Relaxed structures: Cu2ZnSiTe4

Biaxial strain was applied to Cu2ZnSiTe4 in the (110) plane. Positive strain is tensile. The atoms and the rest of the lattice relaxed, so that the only stress is the imposed one.

Cu2ZnSiTe4 (I-42m), relaxed in AM05 (VASP):
{"group": "I-42m", "cell": {"a": 5.957, "c": 11.821}, "sites": [["Cu", "4d", 0, 0.5, 0.25], ["Si", "2b", 0, 0, 0.5], ["Te", "8i", 0.2426, 0.2426, 0.6306], ["Zn", "2a", 0, 0, 0]]}

Cu2ZnSiTe4 (I-42m), -3% biaxial strain in the (110) plane, relaxed in HSE06 (VASP):
{"group": "Fmm2", "cell": {"a": 8.223, "b": 8.674, "c": 11.617}, "sites": [["Cu", "8b", 0.25, 0.25, 0.2541], ["Si", "4a", 0, 0, 0.5013], ["Te", "8c", 0, 0.2389, 0.6261], ["Te", "8d", 0.2409, 0, 0.3685], ["Zn", "4a", 0, 0, 0.0014]]}

Cu2ZnSiTe4 (I-42m), -3% biaxial strain in the (110) plane, relaxed in PBEsol (GPAW):
{"group": "Fmm2", "cell": {"a": 8.145, "b": 8.62, "c": 11.428}, "sites": [["Cu", "8b", 0.25, 0.25, 0.2456], ["Si", "4a", 0, 0, 0.4982], ["Te", "8c", 0, 0.2432, 0.372], ["Te", "8d", 0.2443, 0, 0.6342], ["Zn", "4a", 0, 0, 0.9982]]}

Cu2ZnSiTe4 (I-42m), -3% biaxial strain in the (110) plane, relaxed in r2SCAN (VASP):
{"group": "Fmm2", "cell": {"a": 8.201, "b": 8.654, "c": 11.546}, "sites": [["Cu", "8b", 0.25, 0.25, 0.2541], ["Si", "4a", 0, 0, 0.5015], ["Te", "8c", 0, 0.2414, 0.6273], ["Te", "8d", 0.2429, 0, 0.3671], ["Zn", "4a", 0, 0, 0.0015]]}

Cu2ZnSiTe4 (I-42m), -1.5% biaxial strain in the (110) plane, relaxed in HSE06 (VASP):
{"group": "Fmm2", "cell": {"a": 8.35, "b": 8.555, "c": 11.797}, "sites": [["Cu", "8b", 0.25, 0.25, 0.2482], ["Si", "4a", 0, 0, 0.4995], ["Te", "8c", 0, 0.2393, 0.3728], ["Te", "8d", 0.2402, 0, 0.6296], ["Zn", "4a", 0, 0, 0.9994]]}

Cu2ZnSiTe4 (I-42m), -1.5% biaxial strain in the (110) plane, relaxed in PBEsol (GPAW):
{"group": "Fmm2", "cell": {"a": 8.271, "b": 8.501, "c": 11.604}, "sites": [["Cu", "8b", 0.25, 0.25, 0.2479], ["Si", "4a", 0, 0, 0.4992], ["Te", "8c", 0, 0.2432, 0.3705], ["Te", "8d", 0.2438, 0, 0.6323], ["Zn", "4a", 0, 0, 0.9993]]}

Cu2ZnSiTe4 (I-42m), -1.5% biaxial strain in the (110) plane, relaxed in r2SCAN (VASP):
{"group": "Fmm2", "cell": {"a": 8.327, "b": 8.548, "c": 11.725}, "sites": [["Cu", "8b", 0.25, 0.25, 0.2519], ["Si", "4a", 0, 0, 0.5008], ["Te", "8c", 0, 0.2417, 0.6286], ["Te", "8d", 0.2423, 0, 0.3689], ["Zn", "4a", 0, 0, 0.0004]]}

Cu2ZnSiTe4 (I-42m), +1.5% biaxial strain in the (110) plane, relaxed in HSE06 (VASP):
{"group": "Fmm2", "cell": {"a": 8.402, "b": 8.605, "c": 12.156}, "sites": [["Cu", "8b", 0.25, 0.25, 0.2484], ["Si", "4a", 0, 0, 0.4995], ["Te", "8c", 0, 0.2385, 0.3737], ["Te", "8d", 0.2395, 0, 0.6284], ["Zn", "4a", 0, 0, 0.9997]]}

Cu2ZnSiTe4 (I-42m), +1.5% biaxial strain in the (110) plane, relaxed in PBEsol (GPAW):
{"group": "Fmm2", "cell": {"a": 8.301, "b": 8.523, "c": 11.958}, "sites": [["Cu", "8b", 0.25, 0.25, 0.2519], ["Si", "4a", 0, 0, 0.5007], ["Te", "8c", 0, 0.2427, 0.6292], ["Te", "8d", 0.2434, 0, 0.3683], ["Zn", "4a", 0, 0, 0.0006]]}

Cu2ZnSiTe4 (I-42m), +1.5% biaxial strain in the (110) plane, relaxed in r2SCAN (VASP):
{"group": "Fmm2", "cell": {"a": 8.369, "b": 8.581, "c": 12.082}, "sites": [["Cu", "8b", 0.25, 0.25, 0.2484], ["Si", "4a", 0, 0, 0.4994], ["Te", "8c", 0, 0.241, 0.3719], ["Te", "8d", 0.2419, 0, 0.6303], ["Zn", "4a", 0, 0, 0.9995]]}

Cu2ZnSiTe4 (I-42m), +3% biaxial strain in the (110) plane, relaxed in HSE06 (VASP):
{"group": "Fmm2", "cell": {"a": 8.329, "b": 8.732, "c": 12.336}, "sites": [["Cu", "8b", 0.25, 0.25, 0.2469], ["Si", "4a", 0, 0, 0.499], ["Te", "8c", 0, 0.2374, 0.3752], ["Te", "8d", 0.2395, 0, 0.6287], ["Zn", "4a", 0, 0, 0.9995]]}

Cu2ZnSiTe4 (I-42m), +3% biaxial strain in the (110) plane, relaxed in PBEsol (GPAW):
{"group": "Fmm2", "cell": {"a": 8.218, "b": 8.649, "c": 12.134}, "sites": [["Cu", "8b", 0.25, 0.25, 0.2466], ["Si", "4a", 0, 0, 0.4988], ["Te", "8c", 0, 0.242, 0.3721], ["Te", "8d", 0.2435, 0, 0.6324], ["Zn", "4a", 0, 0, 0.999]]}

Cu2ZnSiTe4 (I-42m), +3% biaxial strain in the (110) plane, relaxed in r2SCAN (VASP):
{"group": "Fmm2", "cell": {"a": 8.294, "b": 8.708, "c": 12.26}, "sites": [["Cu", "8b", 0.25, 0.25, 0.2469], ["Si", "4a", 0, 0, 0.499], ["Te", "8c", 0, 0.2402, 0.3732], ["Te", "8d", 0.242, 0, 0.6308], ["Zn", "4a", 0, 0, 0.9991]]}

Cu2ZnSiTe4 (I-42m), +3% biaxial strain in the (110) plane, relaxed in AM05 (VASP):
{"group": "Fmm2", "cell": {"a": 8.256, "b": 8.678, "c": 12.177}, "sites": [["Cu", "8b", 0.25, 0.25, 0.2468], ["Si", "4a", 0, 0, 0.4987], ["Te", "8c", 0, 0.2412, 0.3721], ["Te", "8d", 0.2427, 0, 0.6321], ["Zn", "4a", 0, 0, 0.9992]]}

Cu2ZnSiTe4 (I-42m), +3% biaxial strain in the (110) plane, other dimensions held, relaxed in HSE06 (VASP):
{"group": "Fmm2", "cell": {"a": 8.478, "b": 8.732, "c": 12.336}, "sites": [["Cu", "8b", 0.25, 0.25, 0.2482], ["Si", "4a", 0, 0, 0.4992], ["Te", "8c", 0, 0.2373, 0.3744], ["Te", "8d", 0.2385, 0, 0.6278], ["Zn", "4a", 0, 0, 0.9999]]}

Cu2ZnSiTe4 (I-42m), +3% biaxial strain in the (110) plane, other dimensions held, relaxed in PBEsol (GPAW):
{"group": "Fmm2", "cell": {"a": 8.397, "b": 8.649, "c": 12.134}, "sites": [["Cu", "8b", 0.25, 0.25, 0.2481], ["Si", "4a", 0, 0, 0.4992], ["Te", "8c", 0, 0.2418, 0.3709], ["Te", "8d", 0.2426, 0, 0.6316], ["Zn", "4a", 0, 0, 0.9996]]}

Cu2ZnSiTe4 (I-42m), +3% biaxial strain in the (110) plane, other dimensions held, relaxed in r2SCAN (VASP):
{"group": "Fmm2", "cell": {"a": 8.454, "b": 8.708, "c": 12.26}, "sites": [["Cu", "8b", 0.25, 0.25, 0.2483], ["Si", "4a", 0, 0, 0.4993], ["Te", "8c", 0, 0.24, 0.3722], ["Te", "8d", 0.2411, 0, 0.63], ["Zn", "4a", 0, 0, 0.9996]]}
